Relaxed structures: TiWCP

A uniaxial stress strained TiWCP along [0001]. Positive strain is tensile. The atoms and the rest of the lattice relaxed, so that the only stress is the imposed one.

TiWCP (P-6m2), -0.5% uniaxial strain along [0001], relaxed in PBE (ABINIT):
{"group": "P-6m2", "cell": {"a": 3.194, "c": 11.367}, "sites": [["C", "2g", 0, 0, 0.2517], ["P", "1d", "1/3", "2/3", 0.5], ["P", "1e", "2/3", "1/3", 0], ["Ti", "2i", "2/3", "1/3", 0.3504], ["W", "2h", "1/3", "2/3", 0.1513]]}

TiWCP (P-6m2), +0.5% uniaxial strain along [0001], relaxed in PBE (ABINIT):
{"group": "P-6m2", "cell": {"a": 3.182, "c": 11.481}, "sites": [["C", "2g", 0, 0, 0.2517], ["P", "1d", "1/3", "2/3", 0.5], ["P", "1e", "2/3", "1/3", 0], ["Ti", "2i", "2/3", "1/3", 0.3505], ["W", "2h", "1/3", "2/3", 0.1516]]}

TiWCP (P-6m2), +1% uniaxial strain along [0001], relaxed in PBE (ABINIT):
{"group": "P-6m2", "cell": {"a": 3.176, "c": 11.538}, "sites": [["C", "2g", 0, 0, 0.2517], ["P", "1d", "1/3", "2/3", 0.5], ["P", "1e", "2/3", "1/3", 0], ["Ti", "2i", "2/3", "1/3", 0.3505], ["W", "2h", "1/3", "2/3", 0.1517]]}

TiWCP (P-6m2), +1% uniaxial strain along [0001], other dimensions held, relaxed in PBE (ABINIT):
{"group": "P-6m2", "cell": {"a": 3.188, "c": 11.538}, "sites": [["C", "2g", 0, 0, 0.2514], ["P", "1d", "1/3", "2/3", 0.5], ["P", "1e", "2/3", "1/3", 0], ["Ti", "2i", "2/3", "1/3", 0.3503], ["W", "2h", "1/3", "2/3", 0.1517]]}
